Relaxed structures: ZnSnGe2O4

In ZnSnGe2O4, every Ge atom was replaced by Cu, Cd or Pb. Each began in the structure of ZnSnGe2O4, and the atoms and the lattice relaxed within its symmetry.

ZnSnCd2O4 (I4mm), held on the lattice of ZnSnGe2O4, relaxed in rev-vdW-DF2 (VASP):
{"group": "I4mm", "cell": {"a": 3.701, "c": 17.406}, "sites": [["Cd", "2a", 0, 0, 0.558], ["Cd", "2a", 0, 0, 0.8155], ["O", "4b", 0, 0.5, 0.1282], ["O", "4b", 0, 0.5, 0.3869], ["Sn", "2a", 0, 0, 0.1878], ["Zn", "2a", 0, 0, 0.4084]]}
